Relaxed structures from a DFT study of interstitial B in Y3Al5O12 (Ia-3d)

They can include metastable forms and reference structures, such as a clean host or a free molecule. Learned potentials proposed many of the starting structures, and made any amorphous part.

A periodic cell (Al20BO48Y12, charge +2, net moment 1 μB), relaxed in DD-RSH-CAM:
81
Lattice="6.0052 6.0052 -6.0052 6.0052 6.0052 6.0052 6.0052 -6.0052 -6.0052" pbc="T T T"
O 11.35 0.908 -9.918
B 10.335 1.847 -9.523
Al 10.499 -0.28 -8.863
O 10.771 3.081 -8.802
O 9.444 1.157 -8.583
O 13.328 2.46 -8.575
Al 12.051 2.909 -7.496
O 8.429 3.356 -7.181
O 7.847 -0.333 -6.617
O 6.574 -4.241 -6.428
O 11.418 1.747 -6.373
O 12.525 4.204 -6.422
Al 9.076 -1.464 -6.035
Al 6.024 -0.001 -6.004
Al 9.004 4.523 -5.979
Y 15.009 4.487 -6.011
Y 8.987 1.511 -5.874
O 6.605 1.795 -5.618
O 10.255 -0.335 -5.412
O 7.74 5.614 -5.414
O 13.796 6.323 -5.424
O 8.543 -2.543 -4.776
O 14.402 2.645 -4.807
O 9.596 3.388 -4.781
Y 6.387 -2.935 -4.576
Al 6.049 3.027 -4.483
Y 11.997 3.005 -4.517
O 6.395 -0.595 -4.185
O 12.387 0.615 -4.218
O 11.645 5.404 -4.216
O 8.656 1.209 -3.584
O 15.342 4.726 -3.597
O 9.459 7.247 -3.561
O 4.811 2.439 -3.369
O 7.247 3.571 -3.336
O 13.18 8.451 -3.322
Y 4.533 0.206 -3.053
Y 7.546 6.124 -3.056
Al 7.529 -0.002 -2.97
Y 10.52 -0.01 -3.033
Al 9.02 3.029 -2.986
Al 14.976 2.992 -2.99
Y 13.469 5.949 -3.031
Al 10.528 5.998 -2.987
Al 9.078 9.025 -2.964
O 10.785 2.412 -2.659
O 13.194 3.609 -2.642
O 8.675 -1.189 -2.363
O 2.634 1.25 -2.432
O 9.378 4.817 -2.389
O 6.375 0.615 -1.794
O 5.713 5.322 -1.753
O 11.675 6.578 -1.78
Y 6.053 2.991 -1.464
Al 11.976 3.001 -1.522
Y 11.937 8.959 -1.46
O 3.61 3.397 -1.229
O 9.659 8.65 -1.174
O 8.48 2.646 -1.141
O 4.191 -0.377 -0.631
O 10.264 0.349 -0.567
O 7.83 6.37 -0.572
O 11.433 4.203 -0.348
Y 9.037 4.547 -0.053
Al 5.973 -0.01 -0.016
Al 9.002 1.43 -0.015
Al 6.05 5.996 0.031
Al 9.02 7.517 0.014
Y 2.986 1.512 0.081
O 5.43 1.787 0.382
O 6.641 4.209 0.416
O 11.454 10.273 0.408
O 10.243 6.386 0.598
O 9.577 2.423 1.385
Al 5.971 3.01 1.513
O 8.705 4.855 2.421
O 4.806 3.621 2.671
Al 7.522 6.064 2.976
Al 8.725 3.225 3.087
O 6.411 5.373 4.147
Al 6.066 5.972 5.816

A periodic cell (Al20BO48Y12, charge -1), relaxed in DD-RSH-CAM:
81
Lattice="6.0052 6.0052 -6.0052 6.0052 6.0052 6.0052 6.0052 -6.0052 -6.0052" pbc="T T T"
O 11.619 0.762 -10.325
Al 10.375 0.078 -9.299
Al 8.999 -3.001 -8.988
Al 8.996 3.016 -8.984
O 13.234 2.416 -8.61
O 9.316 1.241 -8.504
Al 12.01 2.964 -7.465
O 8.437 3.357 -7.168
O 7.83 -0.334 -6.553
O 6.632 -4.199 -6.383
O 11.425 1.824 -6.252
O 12.594 4.213 -6.339
Al 9.06 -1.479 -5.978
Al 6.02 0.023 -5.952
Y 9.063 1.493 -5.97
Al 9.016 4.501 -5.966
Y 14.954 4.509 -5.999
Al 11.997 6.01 -5.975
O 6.571 1.817 -5.59
O 7.793 5.639 -5.39
O 13.761 6.42 -5.427
O 10.213 -0.367 -5.224
O 8.435 -2.632 -4.776
O 14.422 2.634 -4.752
O 9.646 3.374 -4.768
Y 6.023 -2.981 -4.482
Y 12.011 3.035 -4.453
Al 5.99 3.059 -4.413
O 6.389 -0.587 -4.18
O 11.629 5.439 -4.176
O 12.392 0.61 -4.109
O 15.185 4.853 -3.737
O 8.69 1.176 -3.553
O 9.364 7.221 -3.568
O 7.349 3.43 -3.374
O 4.775 2.317 -3.346
O 13.19 8.413 -3.289
Y 4.512 0.013 -2.984
Al 7.524 -0.004 -2.978
Y 10.504 -0.025 -2.956
Al 9.044 2.98 -2.977
Y 7.485 5.994 -3.022
Al 10.488 6.018 -2.958
Y 13.465 6.036 -2.953
Al 9.009 8.999 -2.968
O 5.463 4.708 -2.872
O 4.809 -2.435 -2.605
O 10.808 2.425 -2.597
O 13.215 3.608 -2.607
O 8.634 -1.227 -2.373
O 2.638 1.205 -2.364
O 9.365 4.807 -2.376
O 6.379 0.576 -1.766
B 5.516 5.386 -1.691
O 11.619 6.597 -1.738
Y 6.094 2.929 -1.479
Al 12.022 3.021 -1.473
Y 12.004 9.01 -1.421
O 8.434 2.643 -1.186
O 3.548 3.363 -1.204
O 9.608 8.645 -1.159
O 4.212 -0.358 -0.556
O 10.194 0.367 -0.57
O 7.846 6.395 -0.45
O 11.444 4.224 -0.33
Al 12.009 0.026 0
Y 2.997 1.519 0.006
Al 8.997 1.518 0.02
Y 8.999 4.519 0.02
Al 9.058 7.517 0.073
Al 6.086 6.01 0.18
O 5.394 1.801 0.395
O 11.413 10.249 0.41
O 6.696 4.177 0.516
O 10.248 6.355 0.647
O 9.572 2.664 1.225
Al 5.998 2.982 1.565
O 8.66 4.799 2.487
O 4.787 3.573 2.7
Al 7.521 5.996 3.076
O 6.372 5.398 4.26

A periodic cell (Al20BO48Y12, charge +2, net moment 1 μB), relaxed in HSE06:
81
Lattice="6.0052 6.0052 -6.0052 6.0052 6.0052 6.0052 6.0052 -6.0052 -6.0052" pbc="T T T"
Al 11.98 0.009 -11.969
O 11.652 0.617 -10.221
Al 9.03 -2.97 -9.011
Al 10.521 -0.02 -9.036
Al 9.014 2.912 -9.011
Al 14.977 2.982 -8.983
O 13.192 2.406 -8.657
O 9.422 1.193 -8.388
Al 11.992 3.052 -7.541
O 8.411 3.398 -7.261
O 7.825 -0.354 -6.601
O 6.634 -4.22 -6.384
O 12.61 4.258 -6.416
O 11.453 1.839 -6.349
Al 11.986 0.109 -6.193
Al 9.039 -1.492 -6.008
Al 6.039 0.01 -6.01
Y 9.006 1.512 -6.01
Al 9.02 4.518 -6.024
Y 15.018 4.502 -6.004
O 6.629 1.793 -5.648
O 10.306 -0.362 -5.446
O 7.807 5.645 -5.41
O 13.792 6.376 -5.415
O 8.411 -2.616 -4.793
O 14.364 2.607 -4.771
O 9.624 3.372 -4.821
Y 6.025 -2.998 -4.527
Al 6.016 3 -4.515
Y 11.995 3.173 -4.526
O 6.375 -0.607 -4.226
O 11.659 5.425 -4.232
O 8.673 1.178 -3.65
O 15.385 4.79 -3.626
O 9.363 7.202 -3.608
O 4.807 2.399 -3.374
O 7.238 3.588 -3.384
O 13.236 8.29 -3.337
Al 9.024 2.954 -3.054
Y 7.531 5.971 -3.069
Y 10.488 -0.077 -3.004
Y 4.547 0.022 -3.028
Al 7.519 -0.004 -3.023
Al 10.526 6.02 -3.016
Y 13.53 5.993 -2.979
O 4.744 -2.357 -2.673
O 10.88 2.312 -2.714
O 13.237 3.614 -2.65
O 9.429 4.751 -2.457
O 8.644 -1.21 -2.395
O 2.713 1.251 -2.332
O 6.37 0.632 -1.832
O 5.664 5.373 -1.824
O 11.64 6.599 -1.781
Y 6.015 2.973 -1.539
Al 12.04 2.971 -1.532
Y 11.994 9 -1.482
O 8.439 2.614 -1.267
O 3.645 3.389 -1.215
O 9.584 8.63 -1.189
O 4.227 -0.351 -0.623
O 10.209 0.368 -0.588
O 7.809 6.33 -0.644
O 11.444 4.205 -0.411
Y 9.196 4.49 -0.208
Al 6.024 0.023 -0.031
Y 3.036 1.526 0.041
Al 8.996 1.502 -0.005
Al 8.988 7.491 0.018
O 5.416 1.813 0.346
O 6.786 4.185 0.434
O 11.398 10.215 0.379
O 10.224 6.356 0.617
O 9.583 2.684 1.191
Al 5.976 2.898 1.592
B 7.059 4.839 1.675
O 6.563 6.231 1.75
O 8.396 4.825 2.304
O 4.731 3.522 2.664
Al 7.519 6.126 3.306
O 6.318 5.437 4.302

A periodic cell (Al20BO48Y12, charge +1), relaxed in DD-RSH-CAM:
81
Lattice="6.0052 6.0052 -6.0052 6.0052 6.0052 6.0052 6.0052 -6.0052 -6.0052" pbc="T T T"
O 11.635 0.58 -10.248
Al 10.475 -0.029 -9.083
Al 9.069 2.959 -9.005
O 13.258 2.421 -8.658
O 9.35 1.177 -8.48
Al 12.05 3.034 -7.545
O 8.425 3.366 -7.207
O 7.782 -0.347 -6.626
O 11.28 1.861 -6.535
O 6.583 -4.215 -6.383
O 12.663 4.228 -6.373
Al 11.866 0.056 -6.174
Al 6.015 -5.98 -6.013
Al 8.973 -1.47 -5.986
Y 8.965 1.517 -6.004
Al 9.002 4.515 -6.005
Y 15.028 4.555 -6.035
O 6.578 1.809 -5.64
O 10.181 -0.331 -5.439
O 7.814 5.668 -5.429
O 13.815 6.382 -5.42
O 8.419 -2.617 -4.786
O 14.107 2.244 -4.793
O 9.534 3.392 -4.77
Y 11.748 3.237 -4.56
Y 6.027 -2.999 -4.53
O 12.073 0.994 -4.484
Al 5.985 3.023 -4.513
O 6.413 -0.561 -4.231
O 11.636 5.474 -4.195
O 8.659 1.234 -3.584
O 15.332 4.725 -3.648
O 9.378 7.242 -3.559
O 4.745 2.446 -3.396
O 7.187 3.6 -3.359
O 13.224 8.436 -3.376
Al 9.005 -2.97 -3.006
Y 4.603 -0.023 -3.006
Al 7.538 0.022 -3.01
Y 10.529 0.038 -3.012
Al 8.97 3.021 -2.962
Y 7.497 6.009 -3.033
Al 10.495 6.034 -2.968
Y 13.498 6.026 -3.004
Al 3.029 3.004 -2.828
O 4.866 -2.404 -2.686
O 13.225 3.528 -2.678
O 10.752 2.461 -2.614
O 8.672 -1.181 -2.413
O 9.356 4.82 -2.406
O 2.873 1.186 -2.12
O 5.593 5.399 -1.858
O 6.398 0.611 -1.797
O 11.643 6.628 -1.788
Y 5.998 3.034 -1.498
Al 12.005 2.997 -1.512
Y 12.032 9.013 -1.507
O 8.374 2.67 -1.185
O 3.622 3.428 -1.161
O 9.58 8.682 -1.16
O 7.735 6.356 -0.653
O 10.203 0.364 -0.623
O 4.285 -0.428 -0.524
O 11.445 4.222 -0.373
Al 9.017 7.425 -0.122
Al 6.039 0.041 -0.014
Al 9.01 1.518 -0.014
Al 12.009 6.005 -0.017
Y 3.092 1.511 0.086
Y 8.961 4.496 0.069
O 11.422 10.242 0.345
O 5.44 1.823 0.361
O 6.544 4.295 0.385
O 10.209 6.346 0.549
O 9.62 2.628 1.191
Al 6.007 3.044 1.51
B 7.397 7.111 1.723
O 8.791 4.696 2.523
O 4.792 3.613 2.656
Al 7.797 5.908 3.272
O 6.393 5.428 4.191

A periodic cell (Al20BO48Y12, atomic moments summing to 0.6 μB), relaxed in r2SCAN:
81
Lattice="6.0052 6.0052 -6.0052 6.0052 6.0052 6.0052 6.0052 -6.0052 -6.0052" pbc="T T T"
O 11.643 0.624 -10.253
Al 10.508 -0.004 -9.064
Al 14.965 2.991 -8.98
O 13.174 2.462 -8.672
O 9.421 1.178 -8.377
Al 11.972 3.081 -7.546
O 8.41 3.415 -7.273
O 7.792 -0.374 -6.583
O 6.616 -4.228 -6.385
O 11.36 1.873 -6.426
O 12.603 4.248 -6.388
Al 12.031 0.19 -6.138
Al 9.03 -1.505 -6.002
Al 6.004 0.008 -5.979
Y 8.995 1.507 -6.033
Al 9.002 4.51 -6.026
Y 14.995 4.539 -5.996
O 6.604 1.796 -5.615
O 10.266 -0.363 -5.45
O 7.781 5.629 -5.427
O 13.767 6.395 -5.389
O 8.406 -2.629 -4.795
O 14.413 2.657 -4.77
O 9.59 3.363 -4.819
Y 5.98 -3.005 -4.523
Al 5.997 3.005 -4.47
Y 11.993 3.029 -4.516
O 12.362 0.719 -4.281
O 6.364 -0.603 -4.213
O 11.638 5.407 -4.203
O 8.643 1.19 -3.652
O 15.378 4.78 -3.613
O 9.342 7.202 -3.604
O 7.217 3.593 -3.354
O 4.796 2.398 -3.334
Y 10.5 -0.075 -3.078
O 13.183 8.073 -3.06
Y 4.504 0.003 -3
Al 7.5 0.011 -3.006
Al 3.015 2.989 -3.008
Al 9 2.962 -3.037
Y 7.49 5.994 -3.03
Al 10.485 5.995 -3.005
Al 14.985 8.873 -3
Y 13.503 5.9 -2.907
O 4.712 -2.339 -2.663
O 10.79 2.385 -2.655
O 13.23 3.556 -2.629
O 9.371 4.75 -2.471
O 8.621 -1.204 -2.403
O 2.631 1.156 -2.428
O 6.357 0.618 -1.801
O 5.622 5.447 -1.843
O 11.534 6.536 -1.713
Al 12.006 2.96 -1.519
Y 6.033 3.044 -1.443
Y 11.961 9.025 -1.43
O 8.425 2.607 -1.256
O 3.6 3.361 -1.22
O 9.614 8.703 -1.17
O 7.852 6.575 -0.768
O 4.218 -0.368 -0.607
O 10.199 0.38 -0.591
O 11.442 4.2 -0.39
Y 9.158 4.542 -0.208
Al 6 0.005 -0.002
Al 11.986 0.015 -0.011
Y 2.986 1.501 0.006
Al 8.973 1.523 0.015
Al 9.038 7.555 0.02
O 6.865 4.604 0.055
O 5.35 1.766 0.379
O 11.407 10.241 0.415
O 10.22 6.395 0.665
O 9.639 2.614 1.237
B 7.193 4.113 1.322
Al 5.973 2.666 1.755
O 8.355 4.748 2.13
O 4.708 3.47 2.71
Al 7.417 6.06 2.964
O 6.332 5.428 4.199

A periodic cell (Al20BO48Y12, atomic moments summing to 0.6 μB), relaxed in r2SCAN:
81
Lattice="6.0052 6.0052 -6.0052 6.0052 6.0052 6.0052 6.0052 -6.0052 -6.0052" pbc="T T T"
O 11.631 0.655 -10.244
Al 10.255 0.033 -9.345
O 13.231 2.406 -8.65
O 9.3 1.297 -8.54
B 10.688 -1.187 -7.898
Al 12.007 2.981 -7.511
O 8.408 3.389 -7.209
O 7.811 -0.327 -6.583
O 6.612 -4.217 -6.373
O 11.456 1.745 -6.368
O 12.588 4.219 -6.379
Y 9.083 1.511 -6.081
Y 14.918 4.513 -6.11
Al 6.007 -6 -6
Al 9.047 -1.412 -5.951
Al 6.016 0.024 -5.99
Al 9.011 4.511 -5.995
Al 11.984 6.006 -5.997
O 6.597 1.812 -5.625
O 13.723 6.482 -5.474
O 7.806 5.654 -5.387
O 10.287 -0.351 -5.287
O 8.434 -2.631 -4.849
O 14.383 2.59 -4.827
O 9.656 3.367 -4.815
Y 6 -2.987 -4.505
Al 5.99 3.037 -4.482
Y 12.038 3.016 -4.498
O 6.385 -0.611 -4.228
O 11.619 5.407 -4.21
O 12.431 0.65 -4.132
O 15.07 4.833 -3.936
O 8.66 1.221 -3.621
O 9.339 7.215 -3.608
O 4.769 2.371 -3.391
O 7.261 3.586 -3.397
O 13.181 8.401 -3.307
Al 15.01 3.031 -3.137
Y 4.522 0.026 -3.005
Al 7.524 0.004 -3.045
Y 10.521 0.017 -2.977
Al 9.042 3.01 -3.044
Y 7.448 5.978 -2.962
Al 10.475 6.013 -3
Y 13.44 6.055 -2.986
O 4.796 -2.401 -2.629
O 10.825 2.419 -2.643
O 13.277 3.6 -2.59
O 8.635 -1.219 -2.449
O 9.36 4.793 -2.413
O 2.663 1.294 -2.339
O 6.396 0.568 -1.805
O 11.595 6.608 -1.768
Y 6.214 2.852 -1.463
Al 12.031 3.009 -1.495
Y 12.001 9.026 -1.466
O 5.95 5.146 -1.401
O 8.477 2.639 -1.256
O 3.875 3.656 -1.257
O 9.618 8.643 -1.225
O 4.213 -0.359 -0.604
O 10.207 0.371 -0.598
O 7.848 6.388 -0.558
O 11.432 4.229 -0.376
Y 3 1.501 0.004
Al 9.01 1.525 -0.011
Y 9.035 4.52 -0.012
Al 9.065 7.507 -0.003
Al 6.138 5.985 0.19
O 5.341 1.791 0.39
O 11.396 10.254 0.389
O 6.773 4.158 0.57
O 10.254 6.373 0.626
O 9.609 2.668 1.197
Al 5.986 2.972 1.55
O 8.671 4.841 2.462
O 4.77 3.603 2.657
Al 3.008 2.99 2.99
Al 8.98 3.05 2.991
Al 7.546 6.043 3.082
O 6.388 5.412 4.248
